Relaxed structures: NiZrP2

In NiZrP2, one P atom in 16 (8-fold site) was replaced by B, S or Sb. All runs used one cell of 32 atoms, in which the atoms and the lattice relaxed.

B substituting for P (8-fold site) in NiZrP2 (P4/nmm), 1 in 16, relaxed in r2SCAN (VASP):
{"group": "I-4m2", "cell": {"a": 7.132, "c": 17.942}, "sites": [["B", "2a", 0, 0, 0], ["Ni", "2c", 0, 0.5, 0.25], ["Ni", "2d", 0, 0.5, 0.75], ["Ni", "4e", 0, 0, 0.2504], ["Ni", "8h", 0.2498, 0.2502, 0.75], ["P", "2b", 0, 0, 0.5], ["P", "4f", 0, 0.5, 0.0002], ["P", "8g", 0.2347, 0.2347, 0], ["P", "8i", 0, 0.25, 0.327], ["P", "8i", 0, 0.251, 0.8269], ["Zr", "8i", 0, 0.2448, 0.1145], ["Zr", "8i", 0, 0.2499, 0.6135]]}

B substituting for P (8-fold site) in NiZrP2 (P4/nmm), 1 in 16, relaxed in PBEsol (VASP):
{"group": "I-4m2", "cell": {"a": 7.084, "c": 17.753}, "sites": [["B", "2a", 0, 0, 0], ["Ni", "2c", 0, 0.5, 0.25], ["Ni", "2d", 0, 0.5, 0.75], ["Ni", "4e", 0, 0, 0.2505], ["Ni", "8h", 0.2498, 0.2502, 0.75], ["P", "2b", 0, 0, 0.5], ["P", "4f", 0, 0.5, 0.0005], ["P", "8g", 0.2346, 0.2346, 0], ["P", "8i", 0, 0.2501, 0.3286], ["P", "8i", 0, 0.251, 0.8285], ["Zr", "8i", 0, 0.2454, 0.115], ["Zr", "8i", 0, 0.25, 0.6138]]}

S substituting for P (8-fold site) in NiZrP2 (P4/nmm), 1 in 16, relaxed in r2SCAN (VASP):
{"group": "I-4m2", "cell": {"a": 7.219, "c": 17.803}, "sites": [["Ni", "2c", 0, 0.5, 0.25], ["Ni", "2d", 0, 0.5, 0.75], ["Ni", "4e", 0, 0, 0.2497], ["Ni", "8h", 0.2496, 0.2504, 0.25], ["P", "2b", 0, 0, 0.5], ["P", "4f", 0, 0.5, 0.5007], ["P", "8g", 0.2399, 0.2399, 0.5], ["P", "8i", 0, 0.2485, 0.8265], ["P", "8i", 0, 0.2508, 0.3265], ["S", "2a", 0, 0, 0], ["Zr", "8i", 0, 0.2497, 0.6166], ["Zr", "8i", 0, 0.2528, 0.1142]]}

S substituting for P (8-fold site) in NiZrP2 (P4/nmm), 1 in 16, relaxed in PBEsol (VASP):
{"group": "I-4m2", "cell": {"a": 7.174, "c": 17.604}, "sites": [["Ni", "2c", 0, 0.5, 0.25], ["Ni", "2d", 0, 0.5, 0.75], ["Ni", "4e", 0, 0, 0.2497], ["Ni", "8h", 0.2497, 0.2503, 0.25], ["P", "2b", 0, 0, 0.5], ["P", "4f", 0, 0.5, 0.5007], ["P", "8g", 0.2412, 0.2412, 0.5], ["P", "8i", 0, 0.2487, 0.8277], ["P", "8i", 0, 0.2506, 0.3278], ["S", "2a", 0, 0, 0], ["Zr", "8i", 0, 0.2498, 0.6167], ["Zr", "8i", 0, 0.2521, 0.1145]]}

Sb substituting for P (8-fold site) in NiZrP2 (P4/nmm), 1 in 16, relaxed in r2SCAN (VASP):
{"group": "I-4m2", "cell": {"a": 7.265, "c": 17.934}, "sites": [["Ni", "2c", 0, 0.5, 0.25], ["Ni", "2d", 0, 0.5, 0.75], ["Ni", "4e", 0, 0, 0.249], ["Ni", "8h", 0.2496, 0.2504, 0.75], ["P", "2b", 0, 0, 0.5], ["P", "4f", 0, 0.5, 0.0007], ["P", "8g", 0.2407, 0.2407, 0.5], ["P", "8i", 0, 0.2478, 0.3251], ["P", "8i", 0, 0.2504, 0.826], ["Sb", "2a", 0, 0, 0], ["Zr", "8i", 0, 0.25, 0.6163], ["Zr", "8i", 0, 0.2602, 0.1194]]}

Sb substituting for P (8-fold site) in NiZrP2 (P4/nmm), 1 in 16, relaxed in PBEsol (VASP):
{"group": "I-4m2", "cell": {"a": 7.225, "c": 17.719}, "sites": [["Ni", "2c", 0, 0.5, 0.25], ["Ni", "2d", 0, 0.5, 0.75], ["Ni", "4e", 0, 0, 0.2487], ["Ni", "8h", 0.2495, 0.2505, 0.75], ["P", "2b", 0, 0, 0.5], ["P", "4f", 0, 0.5, 0.0004], ["P", "8g", 0.2402, 0.2402, 0.5], ["P", "8i", 0, 0.2476, 0.3262], ["P", "8i", 0, 0.2501, 0.8274], ["Sb", "2a", 0, 0, 0], ["Zr", "8i", 0, 0.2499, 0.6166], ["Zr", "8i", 0, 0.2603, 0.1194]]}
